Computed properties of NaAgRe2O8 (I-4)

NaAgRe2O8 was derived from AgReO4 (I41/a) by replacing 50% of the Ag by Na in an ordered pattern.

How was it computed?
The geometry is from PBEsol (VASP, 520 eV cutoff) under symmetry constraints. Single-point runs followed with the hybrid HSE06@PBE (GPAW). Values from the machine-learned potential SevenNet-0 follow a separate relaxation.

Computing times, on virtual CPUs of a shared Intel Xeon server
Method | k-points | One run
PBEsol (VASP) | 7×7×7 | not given
r2SCAN (GPAW) | 7×7×7 | 14 min on 8 CPUs
HSE06@PBE (GPAW) | 4×4×4 | 8.8 min on 8 CPUs
SevenNet-0 | n/a | under 1 s on 1 CPU
One run is the wall time to compute the 12-atom cell from scratch, at fixed geometry with those k-points, plus any analysis of its bands, orbitals and charges, which differs between methods.

Spin-orbit coupling is left out of the properties listed below, though the crystal holds Re.

What does the calculation predict?
Property | Method and value
Band gap (eV) | PBEsol gives 2.21, HSE06@PBE gives 4.08
Formation energy (eV/atom) | PBEsol gives −1.492, SevenNet-0 gives −1.567
Volume per atom (Å³) | PBEsol gives 13.64, SevenNet-0 gives 14.92
Mean static permittivity | PBEsol gives 8.4
Bulk modulus (GPa) | SevenNet-0 gives 28
Mean electronic permittivity | PBEsol gives 4.16

In PBEsol the valence edge is mainly Ag d and O p.

What is known of its stability?
At 0 K, PBEsol finds no imaginary vibration at the zone centre.

Where are the atoms?
The crystal is tetragonal (I-4). Its primitive cell in fractional coordinates:
a, b, c = 6.85, 6.85, 6.85 Å; α, β, γ = 133.99°, 133.99°, 67.11°
O 0.6815 0.7738 0.6287
O 0.7999 0.9297 0.4037
O 0.526 0.3963 0.5963
O 0.1451 0.0528 0.3713
O 0.6037 0.2001 0.1298
O 0.2262 0.8549 0.9077
O 0.9472 0.3185 0.0923
O 0.0703 0.474 0.8702
Na 0.25 0.75 0.5
Ag 0.5 0.5 0
Re 0 0 0
Re 0.75 0.25 0.5